Relaxed structures: IrIn2BiO8

Films of IrIn2BiO8 with (010) faces were cut to different thicknesses. Each has the bulk's composition, and bare surfaces. Indices refer to the conventional cell of the ordered crystal (Cmmm). The in-plane lattice was held at the bulk's, and all atoms relaxed.

The (010) surface of IrIn2BiO8 (Cmmm), 3.5 Å film, spin-polarized, not the ground state, relaxed in HSE06:
12
Lattice="6.4862 0 0 0 6.7037 0 0 0 15.5422" pbc="T T F"
O 1.79 3.352 6.52
O 4.696 3.352 6.52
In 1.646 0 7.771
In 4.84 0 7.771
O 0 1.237 7.771
O 3.243 1.329 7.771
Bi 0 3.352 7.771
Ir 3.243 3.352 7.771
O 3.243 5.375 7.771
O 0 5.467 7.771
O 1.79 3.352 9.022
O 4.696 3.352 9.022

The (010) surface of IrIn2BiO8 (Cmmm), 3.5 Å film, spin-polarized, not the ground state, relaxed in PBEsol:
12
Lattice="6.5476 0 0 0 6.7368 0 0 0 15.5422" pbc="T T F"
O 1.853 3.368 6.499
O 4.695 3.368 6.499
In 1.663 0 7.771
In 4.885 0 7.771
O 0 1.232 7.771
O 3.274 1.337 7.771
Bi 0 3.368 7.771
Ir 3.274 3.368 7.771
O 3.274 5.4 7.771
O 0 5.505 7.771
O 1.853 3.368 9.043
O 4.695 3.368 9.043

The (010) surface of IrIn2BiO8 (Cmmm), 3.5 Å film, spin-polarized, not the ground state, relaxed in r2SCAN:
12
Lattice="6.5366 0 0 0 6.7323 0 0 0 15.5422" pbc="T T F"
O 1.832 3.366 6.502
O 4.704 3.366 6.502
In 1.659 0 7.771
In 4.878 0 7.771
O 0 1.235 7.771
O 3.268 1.331 7.771
Bi 0 3.366 7.771
Ir 3.268 3.366 7.771
O 3.268 5.401 7.771
O 0 5.497 7.771
O 1.832 3.366 9.04
O 4.704 3.366 9.04

The (010) surface of IrIn2BiO8 (Cmmm), 6.9 Å film, spin-polarized, not the ground state, relaxed in HSE06:
24
Lattice="6.4862 0 0 0 6.7037 0 0 0 19.0039" pbc="T T F"
O 1.82 3.352 6.377
O 4.666 3.352 6.377
Bi 0 3.352 7.504
O 0 1.272 7.636
Ir 3.243 3.352 7.626
O 0 5.432 7.636
O 3.243 1.381 7.682
O 3.243 5.322 7.682
In 1.648 0 8
In 4.838 0 8
O 1.692 3.352 8.89
O 4.795 3.352 8.89
O 1.692 0 10.114
O 4.795 0 10.114
In 1.648 3.352 11.004
In 4.838 3.352 11.004
O 3.243 1.971 11.322
O 3.243 4.733 11.322
Ir 3.243 0 11.378
O 0 2.08 11.368
O 0 4.624 11.368
Bi 0 0 11.5
O 1.82 0 12.627
O 4.666 0 12.627

The (010) surface of IrIn2BiO8 (Cmmm), 6.9 Å film, spin-polarized, not the ground state, relaxed in PBEsol:
24
Lattice="6.5476 0 0 0 6.7368 0 0 0 19.0039" pbc="T T F"
O 1.872 3.368 6.347
O 4.675 3.368 6.347
Bi 0 3.368 7.498
Ir 3.274 3.368 7.612
O 0 1.257 7.671
O 3.274 1.382 7.652
O 3.274 5.355 7.652
O 0 5.48 7.671
In 1.669 0 7.996
In 4.878 0 7.996
O 1.763 3.368 8.889
O 4.785 3.368 8.889
O 1.763 0 10.115
O 4.785 0 10.115
In 1.669 3.368 11.008
In 4.878 3.368 11.008
O 0 2.112 11.333
O 0 4.625 11.333
Ir 3.274 0 11.392
O 3.274 1.986 11.352
O 3.274 4.751 11.352
Bi 0 0 11.506
O 1.872 0 12.657
O 4.675 0 12.657

The (010) surface of IrIn2BiO8 (Cmmm), 6.9 Å film, spin-polarized, not the ground state, relaxed in r2SCAN:
24
Lattice="6.5366 0 0 0 6.7323 0 0 0 19.0039" pbc="T T F"
O 1.857 3.366 6.355
O 4.68 3.366 6.355
Bi 0 3.366 7.504
Ir 3.268 3.366 7.617
O 0 1.264 7.655
O 3.268 1.38 7.667
O 3.268 5.353 7.667
O 0 5.468 7.655
In 1.664 0 7.993
In 4.873 0 7.993
O 1.732 3.366 8.895
O 4.805 3.366 8.895
O 1.732 0 10.108
O 4.805 0 10.108
In 1.664 3.366 11.011
In 4.873 3.366 11.011
O 3.268 1.987 11.337
O 0 2.102 11.349
O 0 4.631 11.349
O 3.268 4.746 11.337
Ir 3.268 0 11.387
Bi 0 0 11.5
O 1.857 0 12.649
O 4.68 0 12.649

The (010) surface of IrIn2BiO8 (Cmmm), 10.4 Å film, spin-polarized, not the ground state, relaxed in HSE06:
36
Lattice="6.4862 0 0 0 6.7037 0 0 0 22.4657" pbc="T T F"
O 1.806 3.352 6.491
O 4.68 3.352 6.491
O 0 1.265 7.603
O 0 5.439 7.603
O 3.243 1.377 7.68
Bi 0 3.352 7.668
Ir 3.243 3.352 7.719
O 3.243 5.327 7.68
In 1.654 0 7.858
In 4.832 0 7.858
O 1.722 3.352 9.016
O 4.764 3.352 9.016
O 1.719 0 9.983
O 4.767 0 9.983
Bi 0 0 11.233
Ir 3.243 0 11.233
O 3.243 1.893 11.233
O 0 2.037 11.233
In 1.654 3.352 11.233
In 4.832 3.352 11.233
O 0 4.667 11.233
O 3.243 4.81 11.233
O 1.719 0 12.483
O 4.767 0 12.483
O 1.722 3.352 13.449
O 4.764 3.352 13.449
In 1.654 0 14.608
In 4.832 0 14.608
Ir 3.243 3.352 14.747
O 3.243 1.377 14.785
Bi 0 3.352 14.798
O 3.243 5.327 14.785
O 0 1.265 14.863
O 0 5.439 14.863
O 1.806 3.352 15.974
O 4.68 3.352 15.974

The (010) surface of IrIn2BiO8 (Cmmm), 10.4 Å film, spin-polarized, not the ground state, relaxed in PBEsol:
36
Lattice="6.5476 0 0 0 6.7368 0 0 0 22.4657" pbc="T T F"
O 1.853 3.368 6.458
O 4.694 3.368 6.458
O 0 1.251 7.577
O 3.274 1.381 7.648
O 3.274 5.356 7.648
O 0 5.486 7.577
Bi 0 3.368 7.669
Ir 3.274 3.368 7.694
In 1.67 0 7.849
In 4.878 0 7.849
O 1.805 3.368 9.008
O 4.743 3.368 9.008
O 1.768 0 9.971
O 4.78 0 9.971
Bi 0 0 11.233
Ir 3.274 0 11.233
O 3.274 1.92 11.233
O 0 2.081 11.233
In 1.681 3.368 11.233
In 4.867 3.368 11.233
O 0 4.656 11.233
O 3.274 4.817 11.233
O 1.768 0 12.494
O 4.78 0 12.494
O 1.805 3.368 13.457
O 4.743 3.368 13.457
In 1.67 0 14.617
In 4.878 0 14.617
O 3.274 1.381 14.818
Bi 0 3.368 14.796
Ir 3.274 3.368 14.771
O 3.274 5.356 14.818
O 0 1.251 14.889
O 0 5.486 14.889
O 1.853 3.368 16.007
O 4.694 3.368 16.007

The (010) surface of IrIn2BiO8 (Cmmm), 10.4 Å film, spin-polarized, not the ground state, relaxed in r2SCAN:
36
Lattice="6.5366 0 0 0 6.7323 0 0 0 22.4657" pbc="T T F"
O 1.838 3.366 6.476
O 4.698 3.366 6.476
O 0 1.259 7.599
O 0 5.474 7.599
O 3.268 1.376 7.67
Bi 0 3.366 7.681
Ir 3.268 3.366 7.711
O 3.268 5.356 7.67
In 1.668 0 7.848
In 4.869 0 7.848
O 1.767 3.366 9.028
O 4.77 3.366 9.028
O 1.747 0 9.973
O 4.789 0 9.973
Bi 0 0 11.233
Ir 3.268 0 11.233
O 3.268 1.911 11.233
O 0 2.062 11.233
In 1.673 3.366 11.233
In 4.864 3.366 11.233
O 0 4.67 11.233
O 3.268 4.821 11.233
O 1.747 0 12.493
O 4.789 0 12.493
O 1.767 3.366 13.438
O 4.77 3.366 13.438
In 1.668 0 14.618
In 4.869 0 14.618
O 3.268 1.376 14.796
Bi 0 3.366 14.785
Ir 3.268 3.366 14.754
O 3.268 5.356 14.796
O 0 1.259 14.867
O 0 5.474 14.867
O 1.838 3.366 15.99
O 4.698 3.366 15.99
